Relaxed structures: FeIn2S4

One point defect at a time was put into FeIn2S4: Fe vacancy; S interstitial. The perfect cell has 35 atoms. Its lattice was held, and the atoms relaxed.

FeIn2S4 (I-42m), spin-polarized, relaxed in r2SCAN:
{"group": "I-42m", "cell": {"a": 5.597, "c": 11.027}, "sites": [["Fe", "2a", 0, 0, 0], ["In", "4d", 0, 0.5, 0.25], ["S", "8i", 0.2467, 0.2467, 0.886]]}

A neutral Fe vacancy in FeIn2S4 (I-42m), 35-atom cell, spin-polarized, relaxed in r2SCAN:
{"group": "I-4", "cell": {"a": 12.516, "c": 11.027}, "sites": [["Fe", "8g", 0.1016, 0.3016, 0.4989], ["In", "2c", 0, 0.5, 0.25], ["In", "2d", 0, 0.5, 0.75], ["In", "8g", 0.0934, 0.8013, 0.7551], ["In", "8g", 0.104, 0.8086, 0.2465], ["S", "8g", 0.0461, 0.6508, 0.6118], ["S", "8g", 0.0491, 0.1497, 0.8895], ["S", "8g", 0.0526, 0.1561, 0.3844], ["S", "8g", 0.0529, 0.6508, 0.1162], ["S", "8g", 0.2471, 0.2517, 0.6131]]}

A neutral Fe vacancy in FeIn2S4 (I-42m), 35-atom cell, spin-polarized, relaxed in PBEsol:
{"group": "I-4", "cell": {"a": 12.452, "c": 10.715}, "sites": [["Fe", "8g", 0.1007, 0.3011, 0.4981], ["In", "2c", 0, 0.5, 0.25], ["In", "2d", 0, 0.5, 0.75], ["In", "8g", 0.0934, 0.801, 0.7568], ["In", "8g", 0.1041, 0.8091, 0.2445], ["S", "8g", 0.0471, 0.6513, 0.608], ["S", "8g", 0.0488, 0.1502, 0.8968], ["S", "8g", 0.052, 0.6509, 0.1111], ["S", "8g", 0.0522, 0.155, 0.387], ["S", "8g", 0.2465, 0.2506, 0.6091]]}

A neutral S interstitial in FeIn2S4 (I-42m), 35-atom cell, spin-polarized, relaxed in r2SCAN:
36
Lattice="-2.7987 -8.3962 5.5133 8.3962 -2.7987 5.5133 2.7987 8.3962 5.5133" pbc="T T T"
In 2.668 0.121 2.442
In 0.03 -2.809 2.758
S 3.884 -1.879 3.422
S 1.473 1.35 4.218
S 1.405 -4.096 4.367
S 4.223 -0.767 5.151
Fe 8.223 -2.752 5.473
Fe 2.836 2.701 5.548
Fe 2.835 -2.616 5.603
S 4.024 7.02 6.624
S 1.487 -6.953 6.684
S 1.467 4.169 6.741
S -1.37 -4.237 6.814
S 4.156 -4.153 6.786
S 1.329 -1.377 6.919
S 7.008 -1.385 6.872
S 4.147 1.493 7.021
In 2.828 -5.602 8.29
In 5.574 -2.805 8.305
In 8.415 0.014 8.344
In 0.016 -2.869 8.366
In 2.749 -0.018 8.417
In 5.638 2.918 8.405
S 4.202 -7.087 9.723
S 9.716 4.193 9.731
S 1.407 -4.286 9.832
S 6.942 -4.289 9.761
S 1.31 1.408 9.848
S 7.048 1.446 9.826
S 4.24 -1.39 9.85
Fe 5.622 -5.766 10.978
Fe 5.664 0.024 11
S 7.158 -1.36 12.101
S 4.228 -4.363 12.154
In 5.876 -2.992 13.385
In 8.455 -0.006 13.738

A neutral S interstitial in FeIn2S4 (I-42m), 35-atom cell, spin-polarized, relaxed in PBEsol:
36
Lattice="-2.7843 -8.3529 5.3575 8.3529 -2.7843 5.3575 2.7843 8.3529 5.3575" pbc="T T T"
In 2.554 0.21 2.396
In 0.043 -2.791 2.768
S 3.79 -1.788 3.481
S 1.508 1.427 4.267
S 1.41 -4.093 4.424
S 4.394 -1.128 5.322
Fe 2.832 -2.684 5.375
Fe 2.846 2.851 5.406
S 1.426 -6.935 6.41
S 4.09 6.902 6.422
S 4.135 -4.166 6.481
S 1.36 -1.386 6.481
S 1.444 4.198 6.558
S 7.123 -1.47 6.67
S 4.164 1.581 6.698
In 2.777 -5.578 8.003
In 0.019 -2.82 8
In 5.553 -2.841 8.027
In 2.748 0.004 8.005
In 8.386 0.039 8.168
In 5.596 2.915 8.209
S 4.111 -7.05 9.502
S 1.413 -4.173 9.533
S 4.205 -1.353 9.498
S 1.34 1.358 9.547
S 9.732 4.185 9.487
S 6.87 -4.27 9.587
S 7.001 1.452 9.643
Fe 5.576 0.02 10.646
Fe 5.508 -5.71 10.675
S 7.02 -1.334 11.728
S 4.141 -4.301 11.767
S 6.926 -6.995 11.89
In 5.783 -2.985 13.039
In 8.368 -0.007 13.359
Fe 8.317 -2.811 16.03
